Relaxed structures: Pd5Cu3

In Pd5Cu3, one Cu atom in 12 (next to 2 Cu and 10 Pd) was replaced by Li, Ag or Au. All runs used one cell of 32 atoms, in which the atoms and the lattice relaxed.

Pd5Cu3 (Cmmm), relaxed in r2SCAN:
{"group": "Cmmm", "cell": {"a": 7.403, "b": 7.732, "c": 3.837}, "sites": [["Cu", "2b", 0, 0.5, 0], ["Cu", "4j", 0, 0.2447, 0.5], ["Pd", "2a", 0, 0, 0], ["Pd", "4e", 0.25, 0.25, 0], ["Pd", "4h", 0.2355, 0.5, 0.5]]}

Pd5Cu3 (Cmmm), relaxed in PBEsol:
{"group": "Cmmm", "cell": {"a": 7.387, "b": 7.663, "c": 3.801}, "sites": [["Cu", "2b", 0, 0.5, 0], ["Cu", "4j", 0, 0.246, 0.5], ["Pd", "2a", 0, 0, 0], ["Pd", "4e", 0.25, 0.25, 0], ["Pd", "4h", 0.2378, 0.5, 0.5]]}

Pd5Cu3 (Cmmm), relaxed in HSE03:
{"group": "Cmmm", "cell": {"a": 7.522, "b": 7.681, "c": 3.866}, "sites": [["Cu", "2b", 0, 0.5, 0], ["Cu", "4j", 0, 0.2445, 0.5], ["Pd", "2a", 0, 0, 0], ["Pd", "4e", 0.25, 0.25, 0], ["Pd", "4h", 0.2365, 0.5, 0.5]]}

Pd5Cu3 (Cmmm), relaxed in HSE06:
{"group": "Cmmm", "cell": {"a": 7.523, "b": 7.669, "c": 3.866}, "sites": [["Cu", "2b", 0, 0.5, 0], ["Cu", "4j", 0, 0.2443, 0.5], ["Pd", "2a", 0, 0, 0], ["Pd", "4e", 0.25, 0.25, 0], ["Pd", "4h", 0.2363, 0.5, 0.5]]}

Li substituting for Cu (next to 2 Cu and 10 Pd) in Pd5Cu3 (Cmmm), 1 in 12, relaxed in r2SCAN:
{"group": "Fmm2", "cell": {"a": 7.681, "b": 14.777, "c": 15.49}, "sites": [["Cu", "4a", 0, 0, 0.3713], ["Cu", "4a", 0, 0, 0.6275], ["Cu", "4a", 0, 0, 0.8734], ["Cu", "8b", 0.25, 0.25, 0.2495], ["Cu", "8c", 0, 0.2489, 0.1223], ["Cu", "8c", 0, 0.25, 0.878], ["Cu", "8d", 0.2478, 0, 0.4982], ["Li", "4a", 0, 0, 0.1291], ["Pd", "8b", 0.25, 0.25, 0.0005], ["Pd", "8c", 0, 0.1171, 0.0003], ["Pd", "8c", 0, 0.1179, 0.4999], ["Pd", "8c", 0, 0.1324, 0.2503], ["Pd", "8c", 0, 0.1325, 0.75], ["Pd", "8d", 0.2483, 0, 0.7505], ["Pd", "16e", 0.2492, 0.1246, 0.625], ["Pd", "16e", 0.2498, 0.1254, 0.8749]]}

Li substituting for Cu (next to 2 Cu and 10 Pd) in Pd5Cu3 (Cmmm), 1 in 12, relaxed in PBEsol:
{"group": "Fmm2", "cell": {"a": 7.616, "b": 14.713, "c": 15.365}, "sites": [["Cu", "4a", 0, 0, 0.3719], ["Cu", "4a", 0, 0, 0.627], ["Cu", "4a", 0, 0, 0.8739], ["Cu", "8b", 0.25, 0.25, 0.2496], ["Cu", "8c", 0, 0.249, 0.1228], ["Cu", "8c", 0, 0.25, 0.8774], ["Cu", "8d", 0.2478, 0, 0.4984], ["Li", "4a", 0, 0, 0.1283], ["Pd", "8b", 0.25, 0.25, 0.0005], ["Pd", "8c", 0, 0.1183, 0.0002], ["Pd", "8c", 0, 0.1189, 0.4999], ["Pd", "8c", 0, 0.1313, 0.2502], ["Pd", "8c", 0, 0.1314, 0.75], ["Pd", "8d", 0.2485, 0, 0.7505], ["Pd", "16e", 0.2493, 0.1246, 0.625], ["Pd", "16e", 0.2498, 0.1254, 0.8749]]}

Li substituting for Cu (next to 2 Cu and 10 Pd) in Pd5Cu3 (Cmmm), 1 in 12, relaxed in HSE06:
{"group": "Fmm2", "cell": {"a": 7.741, "b": 15.024, "c": 15.346}, "sites": [["Cu", "4a", 0, 0, 0.1287], ["Cu", "4a", 0, 0, 0.6271], ["Cu", "4a", 0, 0, 0.8723], ["Cu", "8b", 0.25, 0.25, 0.2505], ["Cu", "8c", 0, 0.2492, 0.3779], ["Cu", "8c", 0, 0.2499, 0.6218], ["Cu", "8d", 0.2474, 0, 0.0017], ["Li", "4a", 0, 0, 0.3705], ["Pd", "8b", 0.25, 0.25, 0.4995], ["Pd", "8c", 0, 0.1173, 0.4996], ["Pd", "8c", 0, 0.1184, 0.0001], ["Pd", "8c", 0, 0.132, 0.7501], ["Pd", "8c", 0, 0.1321, 0.2498], ["Pd", "8d", 0.2488, 0, 0.7496], ["Pd", "16e", 0.2496, 0.1246, 0.875], ["Pd", "16e", 0.2498, 0.1253, 0.6251]]}

Ag substituting for Cu (next to 2 Cu and 10 Pd) in Pd5Cu3 (Cmmm), 1 in 12, relaxed in r2SCAN:
{"group": "Fmm2", "cell": {"a": 7.685, "b": 14.936, "c": 15.502}, "sites": [["Ag", "4a", 0, 0, 0.1264], ["Cu", "4a", 0, 0, 0.3714], ["Cu", "4a", 0, 0, 0.6271], ["Cu", "4a", 0, 0, 0.8742], ["Cu", "8b", 0.25, 0.25, 0.2513], ["Cu", "8c", 0, 0.2485, 0.1225], ["Cu", "8c", 0, 0.2495, 0.3775], ["Cu", "8d", 0.2496, 0, 0.4988], ["Pd", "8b", 0.25, 0.25, 0.4989], ["Pd", "8c", 0, 0.1175, 0.4993], ["Pd", "8c", 0, 0.1218, 0.9976], ["Pd", "8c", 0, 0.1334, 0.7512], ["Pd", "8c", 0, 0.1334, 0.2513], ["Pd", "8d", 0.2436, 0, 0.7512], ["Pd", "16e", 0.2445, 0.1282, 0.6255], ["Pd", "16e", 0.2494, 0.1248, 0.3749]]}

Ag substituting for Cu (next to 2 Cu and 10 Pd) in Pd5Cu3 (Cmmm), 1 in 12, relaxed in PBEsol:
{"group": "Fmm2", "cell": {"a": 7.615, "b": 14.892, "c": 15.356}, "sites": [["Ag", "4a", 0, 0, 0.1257], ["Cu", "4a", 0, 0, 0.3722], ["Cu", "4a", 0, 0, 0.6265], ["Cu", "4a", 0, 0, 0.8747], ["Cu", "8b", 0.25, 0.25, 0.2512], ["Cu", "8c", 0, 0.2487, 0.1232], ["Cu", "8c", 0, 0.2495, 0.3768], ["Cu", "8d", 0.2491, 0, 0.4989], ["Pd", "8b", 0.25, 0.25, 0.499], ["Pd", "8c", 0, 0.1189, 0.4994], ["Pd", "8c", 0, 0.1226, 0.9978], ["Pd", "8c", 0, 0.1321, 0.7511], ["Pd", "8c", 0, 0.1322, 0.2512], ["Pd", "8d", 0.2444, 0, 0.7511], ["Pd", "16e", 0.245, 0.1279, 0.6255], ["Pd", "16e", 0.2495, 0.1249, 0.3749]]}

Ag substituting for Cu (next to 2 Cu and 10 Pd) in Pd5Cu3 (Cmmm), 1 in 12, relaxed in HSE06:
{"group": "Fmm2", "cell": {"a": 7.746, "b": 15.167, "c": 15.369}, "sites": [["Ag", "4a", 0, 0, 0.1266], ["Cu", "4a", 0, 0, 0.3712], ["Cu", "4a", 0, 0, 0.6274], ["Cu", "4a", 0, 0, 0.8739], ["Cu", "8b", 0.25, 0.25, 0.2511], ["Cu", "8c", 0, 0.249, 0.1222], ["Cu", "8c", 0, 0.2495, 0.3777], ["Cu", "8d", 0.2492, 0, 0.4989], ["Pd", "8b", 0.25, 0.25, 0.499], ["Pd", "8c", 0, 0.1181, 0.4994], ["Pd", "8c", 0, 0.122, 0.9978], ["Pd", "8c", 0, 0.1328, 0.7512], ["Pd", "8c", 0, 0.133, 0.2512], ["Pd", "8d", 0.244, 0, 0.7514], ["Pd", "16e", 0.2453, 0.1277, 0.6254], ["Pd", "16e", 0.2495, 0.125, 0.3749]]}

Au substituting for Cu (next to 2 Cu and 10 Pd) in Pd5Cu3 (Cmmm), 1 in 12, relaxed in r2SCAN:
{"group": "Fmm2", "cell": {"a": 7.678, "b": 14.991, "c": 15.479}, "sites": [["Au", "4a", 0, 0, 0.1256], ["Cu", "4a", 0, 0, 0.3722], ["Cu", "4a", 0, 0, 0.627], ["Cu", "4a", 0, 0, 0.8737], ["Cu", "8b", 0.25, 0.25, 0.2516], ["Cu", "8c", 0, 0.2492, 0.1227], ["Cu", "8c", 0, 0.2494, 0.3771], ["Cu", "8d", 0.2498, 0, 0.9992], ["Pd", "8b", 0.25, 0.25, 0.4986], ["Pd", "8c", 0, 0.1176, 0.4994], ["Pd", "8c", 0, 0.1226, 0.9973], ["Pd", "8c", 0, 0.1333, 0.7514], ["Pd", "8c", 0, 0.1333, 0.2512], ["Pd", "8d", 0.2439, 0, 0.7511], ["Pd", "16e", 0.2446, 0.1286, 0.6256], ["Pd", "16e", 0.2493, 0.1247, 0.375]]}

Au substituting for Cu (next to 2 Cu and 10 Pd) in Pd5Cu3 (Cmmm), 1 in 12, relaxed in PBEsol:
{"group": "Fmm2", "cell": {"a": 7.615, "b": 14.923, "c": 15.347}, "sites": [["Au", "4a", 0, 0, 0.1251], ["Cu", "4a", 0, 0, 0.3728], ["Cu", "4a", 0, 0, 0.6264], ["Cu", "4a", 0, 0, 0.8742], ["Cu", "8b", 0.25, 0.25, 0.2514], ["Cu", "8c", 0, 0.2492, 0.1232], ["Cu", "8c", 0, 0.2495, 0.3766], ["Cu", "8d", 0.2495, 0, 0.4992], ["Pd", "8b", 0.25, 0.25, 0.4988], ["Pd", "8c", 0, 0.119, 0.4994], ["Pd", "8c", 0, 0.1232, 0.9976], ["Pd", "8c", 0, 0.1321, 0.7512], ["Pd", "8c", 0, 0.1322, 0.2512], ["Pd", "8d", 0.2446, 0, 0.7511], ["Pd", "16e", 0.245, 0.1283, 0.6255], ["Pd", "16e", 0.2494, 0.1248, 0.375]]}

Au substituting for Cu (next to 2 Cu and 10 Pd) in Pd5Cu3 (Cmmm), 1 in 12, relaxed in HSE03:
{"group": "Fmm2", "cell": {"a": 7.741, "b": 15.189, "c": 15.39}, "sites": [["Au", "4a", 0, 0, 0.1259], ["Cu", "4a", 0, 0, 0.3721], ["Cu", "4a", 0, 0, 0.6273], ["Cu", "4a", 0, 0, 0.8734], ["Cu", "8b", 0.25, 0.25, 0.2512], ["Cu", "8c", 0, 0.2494, 0.3774], ["Cu", "8c", 0, 0.2495, 0.1224], ["Cu", "8d", 0.25, 0, 0.9994], ["Pd", "8b", 0.25, 0.25, 0.4987], ["Pd", "8c", 0, 0.1183, 0.4994], ["Pd", "8c", 0, 0.1225, 0.9976], ["Pd", "8c", 0, 0.1327, 0.7512], ["Pd", "8c", 0, 0.1327, 0.2511], ["Pd", "8d", 0.2447, 0, 0.7513], ["Pd", "16e", 0.2455, 0.1279, 0.6255], ["Pd", "16e", 0.2494, 0.125, 0.375]]}

Au substituting for Cu (next to 2 Cu and 10 Pd) in Pd5Cu3 (Cmmm), 1 in 12, relaxed in HSE06:
{"group": "Fmm2", "cell": {"a": 7.737, "b": 15.195, "c": 15.368}, "sites": [["Au", "4a", 0, 0, 0.126], ["Cu", "4a", 0, 0, 0.372], ["Cu", "4a", 0, 0, 0.6274], ["Cu", "4a", 0, 0, 0.8734], ["Cu", "8b", 0.25, 0.25, 0.2512], ["Cu", "8c", 0, 0.2494, 0.3774], ["Cu", "8c", 0, 0.2495, 0.1223], ["Cu", "8d", 0.25, 0, 0.4994], ["Pd", "8b", 0.25, 0.25, 0.4987], ["Pd", "8c", 0, 0.1182, 0.4994], ["Pd", "8c", 0, 0.1224, 0.9976], ["Pd", "8c", 0, 0.1327, 0.7513], ["Pd", "8c", 0, 0.1328, 0.2511], ["Pd", "8d", 0.2446, 0, 0.7513], ["Pd", "16e", 0.2455, 0.1279, 0.6254], ["Pd", "16e", 0.2494, 0.125, 0.375]]}
